Relaxed structures: MoTi

One point defect at a time was put into MoTi: Mo vacancy; Ti-on-Mo antisite. The perfect cell has 32 atoms. Its lattice was held, and the atoms relaxed.

A neutral Mo vacancy in MoTi (Pm-3m), 32-atom cell, relaxed in PBEsol (Quantum ESPRESSO):
{"group": "Fm-3m", "cell": {"a": 12.498}, "sites": [["Mo", "4b", 0, 0, 0.5], ["Mo", "8c", 0.25, 0.25, 0.25], ["Mo", "24d", 0, 0.25, 0.25], ["Mo", "24e", 0, 0, 0.255], ["Ti", "32f", 0.1245, 0.1245, 0.1245], ["Ti", "32f", 0.1264, 0.1264, 0.3736]]}

A neutral Ti-on-Mo antisite in MoTi (Pm-3m), 32-atom cell, relaxed in PBEsol (Quantum ESPRESSO):
{"group": "Fm-3m", "cell": {"a": 12.498}, "sites": [["Mo", "4b", 0, 0, 0.5], ["Mo", "8c", 0.25, 0.25, 0.25], ["Mo", "24d", 0, 0.25, 0.25], ["Mo", "24e", 0, 0, 0.2456], ["Ti", "4a", 0, 0, 0], ["Ti", "32f", 0.1245, 0.1245, 0.3755], ["Ti", "32f", 0.1268, 0.1268, 0.1268]]}
